Relaxed structures: Hf2CuIn

Films of Hf2CuIn with (100) faces were cut to different thicknesses. Each has the bulk's composition, and bare surfaces. Indices refer to the conventional cell of the ordered crystal (I4/mmm). On the tetragonal axes of the simpler crystal in which In and Hf aren't told apart, (100) is of the type {110}. The in-plane lattice was held at the bulk's, and all atoms relaxed.

Hf2CuIn (I4/mmm), relaxed in PBEsol:
{"group": "I4/mmm", "cell": {"a": 4.383, "c": 15.364}, "sites": [["Cu", "4d", 0, 0.5, 0.25], ["Hf", "4c", 0, 0.5, 0], ["Hf", "4e", 0, 0, 0.1436], ["In", "4e", 0, 0, 0.3568]]}

The (100) surface of Hf2CuIn (I4/mmm), 4.4 Å film, relaxed in r2SCAN:
16
Lattice="15.4212 0 0 0 4.4272 0 0 0 15.1916" pbc="T T F"
Hf 0 0 6.201
In 2.392 2.214 6.219
In 13.029 2.214 6.219
Cu 4.123 0 6.378
Cu 11.298 0 6.378
Hf 5.507 2.214 6.962
Hf 9.914 2.214 6.962
Hf 7.711 0 7.098
Hf 0 2.214 8.093
Hf 2.203 0 8.23
Hf 13.218 0 8.23
Cu 3.588 2.214 8.813
Cu 11.833 2.214 8.813
In 5.318 0 8.973
In 10.103 0 8.973
Hf 7.711 2.214 8.99

The (100) surface of Hf2CuIn (I4/mmm), 4.4 Å film, relaxed in PBEsol:
16
Lattice="15.3637 0 0 0 4.3831 0 0 0 15.1916" pbc="T T F"
Hf 0 0 6.226
In 2.376 2.192 6.243
In 12.988 2.192 6.243
Cu 4.067 0 6.463
Cu 11.297 0 6.463
Hf 5.545 2.192 6.899
Hf 9.819 2.192 6.899
Hf 7.682 0 7.09
Hf 0 2.192 8.101
Hf 2.137 0 8.292
Hf 13.226 0 8.292
Cu 3.615 2.192 8.728
Cu 11.748 2.192 8.728
In 5.306 0 8.949
In 10.058 0 8.949
Hf 7.682 2.192 8.966

The (100) surface of Hf2CuIn (I4/mmm), 6.6 Å film, relaxed in r2SCAN:
24
Lattice="15.4212 0 0 0 4.4272 0 0 0 17.3831" pbc="T T F"
Cu 3.904 0 6.438
Cu 11.517 0 6.438
In 2.266 2.214 6.443
In 13.156 2.214 6.443
Hf 0 0 6.55
Hf 7.711 0 6.563
Hf 5.476 2.214 6.553
Hf 9.945 2.214 6.553
Hf 2.215 0 8.692
In 5.52 0 8.692
In 9.901 0 8.692
Hf 13.206 0 8.692
Hf 0 2.214 8.692
Cu 3.872 2.214 8.692
Hf 7.711 2.214 8.692
Cu 11.549 2.214 8.692
Hf 0 0 10.833
Hf 7.711 0 10.82
Hf 5.476 2.214 10.83
Hf 9.945 2.214 10.83
Cu 3.904 0 10.945
Cu 11.517 0 10.945
In 2.266 2.214 10.941
In 13.156 2.214 10.941

The (100) surface of Hf2CuIn (I4/mmm), 6.6 Å film, relaxed in PBEsol:
24
Lattice="15.3637 0 0 0 4.3831 0 0 0 17.3831" pbc="T T F"
Cu 3.89 0 6.479
Cu 11.473 0 6.479
In 2.267 2.192 6.457
In 13.097 2.192 6.457
Hf 0 0 6.59
Hf 7.682 0 6.599
Hf 5.495 2.192 6.561
Hf 9.868 2.192 6.561
Hf 2.194 0 8.692
In 5.498 0 8.692
In 9.865 0 8.692
Hf 13.17 0 8.692
Hf 0 2.192 8.692
Cu 3.874 2.192 8.692
Hf 7.682 2.192 8.692
Cu 11.489 2.192 8.692
Hf 0 0 10.793
Hf 7.682 0 10.784
Hf 5.495 2.192 10.822
Hf 9.868 2.192 10.822
Cu 3.89 0 10.904
Cu 11.473 0 10.904
In 2.267 2.192 10.927
In 13.097 2.192 10.927

The (100) surface of Hf2CuIn (I4/mmm), 8.8 Å film, relaxed in r2SCAN:
32
Lattice="15.4212 0 0 0 4.4272 0 0 0 19.5747" pbc="T T F"
In 2.356 2.214 6.386
In 13.065 2.214 6.386
Hf 0 0 6.501
Cu 4.042 0 6.452
Cu 11.379 0 6.452
Hf 7.711 0 6.646
Hf 5.565 2.214 6.562
Hf 9.857 2.214 6.562
Hf 2.253 0 8.538
Hf 13.168 0 8.538
Hf 0 2.214 8.479
Cu 3.927 2.214 8.691
Hf 7.711 2.214 8.731
Cu 11.494 2.214 8.691
In 5.537 0 8.792
In 9.884 0 8.792
Hf 0 0 10.844
In 2.173 2.214 10.783
In 13.248 2.214 10.783
Cu 3.783 0 10.884
Cu 11.638 0 10.884
Hf 5.457 2.214 11.036
Hf 9.964 2.214 11.036
Hf 7.711 0 11.096
Hf 0 2.214 12.928
Hf 2.146 0 13.013
Hf 13.275 0 13.013
Cu 3.669 2.214 13.123
Hf 7.711 2.214 13.074
Cu 11.752 2.214 13.123
In 5.354 0 13.189
In 10.067 0 13.189

The (100) surface of Hf2CuIn (I4/mmm), 8.8 Å film, relaxed in PBEsol:
32
Lattice="15.3637 0 0 0 4.3831 0 0 0 19.5747" pbc="T T F"
In 2.351 2.192 6.415
In 13.013 2.192 6.415
Hf 0 0 6.527
Cu 4.025 0 6.503
Cu 11.339 0 6.503
Hf 5.576 2.192 6.589
Hf 9.788 2.192 6.589
Hf 7.682 0 6.713
Hf 0 2.192 8.493
Hf 2.229 0 8.552
Hf 13.135 0 8.552
Cu 3.919 2.192 8.692
Cu 11.444 2.192 8.692
In 5.512 0 8.81
In 9.852 0 8.81
Hf 7.682 2.192 8.755
Hf 0 0 10.82
In 2.17 2.192 10.764
In 13.194 2.192 10.764
Cu 3.763 0 10.883
Cu 11.601 0 10.883
Hf 5.453 2.192 11.023
Hf 9.911 2.192 11.023
Hf 7.682 0 11.082
Hf 0 2.192 12.862
Hf 2.106 0 12.985
Hf 13.258 0 12.985
Hf 7.682 2.192 13.048
Cu 3.657 2.192 13.072
Cu 11.707 2.192 13.072
In 5.331 0 13.16
In 10.033 0 13.16

The (100) surface of Hf2CuIn (I4/mmm), 11.0 Å film, relaxed in r2SCAN:
40
Lattice="15.4212 0 0 0 4.4272 0 0 0 21.7663" pbc="T T F"
Cu 3.962 0 6.394
Cu 11.459 0 6.394
In 2.308 2.214 6.386
In 13.113 2.214 6.386
Hf 0 0 6.472
Hf 7.711 0 6.612
Hf 5.472 2.214 6.559
Hf 9.949 2.214 6.559
Hf 0 2.214 8.504
Hf 2.209 0 8.577
Hf 13.212 0 8.577
In 5.488 0 8.713
In 9.934 0 8.713
Cu 3.832 2.214 8.705
Hf 7.711 2.214 8.669
Cu 11.589 2.214 8.705
Hf 0 0 10.883
Cu 3.761 0 10.883
Hf 7.711 0 10.883
Cu 11.66 0 10.883
In 2.138 2.214 10.883
Hf 5.463 2.214 10.883
Hf 9.958 2.214 10.883
In 13.283 2.214 10.883
In 5.488 0 13.053
In 9.934 0 13.053
Cu 3.832 2.214 13.061
Hf 7.711 2.214 13.098
Cu 11.589 2.214 13.061
Hf 2.209 0 13.19
Hf 13.212 0 13.19
Hf 0 2.214 13.262
Hf 7.711 0 15.155
Hf 5.472 2.214 15.207
Hf 9.949 2.214 15.207
Hf 0 0 15.294
Cu 3.962 0 15.373
Cu 11.459 0 15.373
In 2.308 2.214 15.38
In 13.113 2.214 15.38

The (100) surface of Hf2CuIn (I4/mmm), 11.0 Å film, relaxed in PBEsol:
40
Lattice="15.3637 0 0 0 4.3831 0 0 0 21.7663" pbc="T T F"
In 2.305 2.192 6.425
In 13.059 2.192 6.425
Hf 0 0 6.522
Cu 3.94 0 6.462
Cu 11.424 0 6.462
Hf 5.481 2.192 6.584
Hf 9.882 2.192 6.584
Hf 7.682 0 6.669
Hf 0 2.192 8.529
Hf 2.182 0 8.607
Hf 13.182 0 8.607
In 5.466 0 8.734
In 9.897 0 8.734
Cu 3.826 2.192 8.719
Hf 7.682 2.192 8.689
Cu 11.538 2.192 8.719
Hf 0 0 10.883
Cu 3.753 0 10.883
Hf 7.682 0 10.883
Cu 11.611 0 10.883
In 2.134 2.192 10.883
Hf 5.462 2.192 10.883
Hf 9.902 2.192 10.883
In 13.23 2.192 10.883
In 5.466 0 13.032
In 9.897 0 13.032
Cu 3.826 2.192 13.047
Cu 11.538 2.192 13.047
Hf 7.682 2.192 13.077
Hf 2.182 0 13.16
Hf 13.182 0 13.16
Hf 0 2.192 13.237
Hf 7.682 0 15.098
Hf 0 0 15.245
Hf 5.481 2.192 15.183
Hf 9.882 2.192 15.183
Cu 3.94 0 15.304
Cu 11.424 0 15.304
In 2.305 2.192 15.341
In 13.059 2.192 15.341
